Crystal record: TaWCo3Al3 (Pmm2)

TaWCo3Al3 was built from NbMoCo3Al3 (Pmm2; itself made from NbMoAl6 by substitution) by replacing Nb by Ta, then replacing Mo by W.

PBEsol: plane-wave DFT (VASP), gave the structure
HSE06: hybrid DFT (our DFT code), at the PBEsol geometry

Computing times, on virtual CPUs of a shared AMD EPYC server
Method | k-points | One run
PBEsol (VASP) | 9×14×5 | not given
v2-sregTM (VASP) | 9×14×5 | not given
r2SCAN (our DFT code) | 9×14×5 | 2.5 min on 1 CPU
HSE06 (our DFT code) | 7×11×4 | 2.8 min on 8 CPUs
PBEsol+DMFT (w2dynamics) | 12×8×4 | not given
One run is the wall time to compute the 8-atom cell from scratch, at fixed geometry with those k-points, plus any analysis of its bands, orbitals and charges, which differs between methods. DMFT's k-points and times are for primitive cells, which can have fewer atoms, and one run covers its bands and all the iterations of its loop.

The anisotropy is the energy with the spins across an axis, as a mean over such directions, less that with them along it. Here that axis is the orthorhombic axis of 8.82 Å. It is the spin-orbit part alone, with no dipolar or shape energy, for a perfectly ordered crystal at 0 K, from the magnetic force theorem on a finer k-mesh than the one listed (in the first method, 15×23×7). In tests on 17 metals, PBEsol gave the measured sign for 16, but came within a factor of two for only 10. HSE06 tends to make a metal's bands too wide and its moments too large, so a GGA is often nearer to measurement. The spins were started parallel, and another order may lie lower.

Orthorhombic, Pmm2 (No. 25), with a = 2.795 Å, b = 4.289 Å, c = 8.822 Å
Al 1c (1/2, 0, 0.753), 1b (0, 1/2, 0.205), 1c (1/2, 0, 0.288)
Co 1d (1/2, 1/2, 0.967), 1a (0, 0, 0.527), 1b (0, 1/2, 0.739)
Ta 1d (1/2, 1/2, 0.505)
W 1a (0, 0, 0.017)

Formation energy (eV/atom): PBEsol gives −0.144
Spin moment per atom (μB): PBEsol gives 0.09, HSE06 gives 0.56
Volume per atom (Å³): PBEsol gives 13.22
Magnetocrystalline anisotropy (positive for an easy axis), in meV/atom: PBEsol gives −0.015

It has no band gap in PBEsol. It has none in HSE06 either. The force field EAM disagrees on the volume per atom, giving 14.54 Å³. Dynamical mean-field theory (PBEsol+DMFT in w2dynamics; U = 7.3 eV and J = 0.88 eV on Co d) describes the paramagnet at 600 K. Such results depend on U and J. The paramagnet is a Fermi liquid. It has a mass enhancement of 1.4 and no large unscreened d moment.

At 0 K, PBEsol in our DFT code finds it unstable, with imaginary vibration at the zone centre (down to 28i cm⁻¹), though r2SCAN in our DFT code finds no imaginary vibration at the zone centre.